Relaxed structures: Cd2SeTe

In Cd2SeTe, every Cd atom was replaced by Zn, Hg or Pb. Each began in the structure of Cd2SeTe, and the atoms and the lattice relaxed within its symmetry.

Cd2SeTe (Pmn21), relaxed in r2SCAN (our DFT code):
{"group": "Pmn2_1", "cell": {"a": 4.495, "b": 8.99, "c": 6.314}, "sites": [["Cd", "2a", 0, 0.1374, 0.018], ["Cd", "2a", 0, 0.6139, 0.9827], ["Se", "2a", 0, 0.3839, 0.2505], ["Te", "2a", 0, 0.8678, 0.2488]]}

Cd2SeTe (Pmn21), relaxed in PBEsol (our DFT code):
{"group": "Pmn2_1", "cell": {"a": 4.453, "b": 8.904, "c": 6.254}, "sites": [["Cd", "2a", 0, 0.1375, 0.0176], ["Cd", "2a", 0, 0.6144, 0.983], ["Se", "2a", 0, 0.3839, 0.2506], ["Te", "2a", 0, 0.8682, 0.2488]]}

Cd2SeTe (Pmn21), relaxed in TPSS (VASP):
{"group": "Pmn2_1", "cell": {"a": 4.533, "b": 9.067, "c": 6.376}, "sites": [["Cd", "2a", 0, 0.1371, 0.0168], ["Cd", "2a", 0, 0.6146, 0.9839], ["Se", "2a", 0, 0.3834, 0.2504], ["Te", "2a", 0, 0.8685, 0.2489]]}

Zn2SeTe (Pmn21), relaxed in r2SCAN (our DFT code):
{"group": "Pmn2_1", "cell": {"a": 4.176, "b": 8.348, "c": 5.861}, "sites": [["Se", "2a", 0, 0.384, 0.25], ["Te", "2a", 0, 0.8683, 0.2491], ["Zn", "2a", 0, 0.1391, 0.0177], ["Zn", "2a", 0, 0.613, 0.9831]]}

Zn2SeTe (Pmn21), relaxed in PBEsol (our DFT code):
{"group": "Pmn2_1", "cell": {"a": 4.148, "b": 8.292, "c": 5.819}, "sites": [["Se", "2a", 0, 0.3841, 0.2502], ["Te", "2a", 0, 0.8685, 0.249], ["Zn", "2a", 0, 0.1392, 0.0178], ["Zn", "2a", 0, 0.6132, 0.983]]}

Zn2SeTe (Pmn21), relaxed in TPSS (VASP):
{"group": "Pmn2_1", "cell": {"a": 4.185, "b": 8.365, "c": 5.869}, "sites": [["Se", "2a", 0, 0.3841, 0.2503], ["Te", "2a", 0, 0.8687, 0.249], ["Zn", "2a", 0, 0.1391, 0.0174], ["Zn", "2a", 0, 0.6138, 0.9833]]}

Hg2SeTe (Pmn21), relaxed in r2SCAN (our DFT code):
{"group": "Pmn2_1", "cell": {"a": 4.514, "b": 9.031, "c": 6.361}, "sites": [["Hg", "2a", 0, 0.1356, 0.0202], ["Hg", "2a", 0, 0.6191, 0.9809], ["Se", "2a", 0, 0.3846, 0.2479], ["Te", "2a", 0, 0.8685, 0.251]]}

Hg2SeTe (Pmn21), relaxed in PBEsol (our DFT code):
{"group": "Pmn2_1", "cell": {"a": 4.476, "b": 8.956, "c": 6.298}, "sites": [["Hg", "2a", 0, 0.1358, 0.0189], ["Hg", "2a", 0, 0.6184, 0.9821], ["Se", "2a", 0, 0.3842, 0.2484], ["Te", "2a", 0, 0.8689, 0.2506]]}

Hg2SeTe (Pmn21), relaxed in TPSS (VASP):
{"group": "Pmn2_1", "cell": {"a": 4.567, "b": 9.141, "c": 6.441}, "sites": [["Hg", "2a", 0, 0.1353, 0.0173], ["Hg", "2a", 0, 0.6189, 0.9839], ["Se", "2a", 0, 0.3833, 0.2484], ["Te", "2a", 0, 0.8695, 0.2504]]}

Hg2SeTe (Pmn21), held on the lattice of Cd2SeTe, relaxed in r2SCAN (our DFT code):
{"group": "Pmn2_1", "cell": {"a": 4.495, "b": 8.991, "c": 6.315}, "sites": [["Hg", "2a", 0, 0.1363, 0.0209], ["Hg", "2a", 0, 0.6202, 0.9799], ["Se", "2a", 0, 0.3856, 0.2478], ["Te", "2a", 0, 0.8689, 0.2513]]}

Hg2SeTe (Pmn21), held on the lattice of Cd2SeTe, relaxed in PBEsol (our DFT code):
{"group": "Pmn2_1", "cell": {"a": 4.453, "b": 8.904, "c": 6.254}, "sites": [["Hg", "2a", 0, 0.1369, 0.0198], ["Hg", "2a", 0, 0.6199, 0.9809], ["Se", "2a", 0, 0.3855, 0.2483], ["Te", "2a", 0, 0.8695, 0.251]]}

Hg2SeTe (Pmn21), held on the lattice of Cd2SeTe, relaxed in TPSS (VASP):
{"group": "Pmn2_1", "cell": {"a": 4.533, "b": 9.067, "c": 6.376}, "sites": [["Hg", "2a", 0, 0.1357, 0.0186], ["Hg", "2a", 0, 0.6201, 0.9823], ["Se", "2a", 0, 0.3844, 0.2482], ["Te", "2a", 0, 0.8696, 0.2509]]}
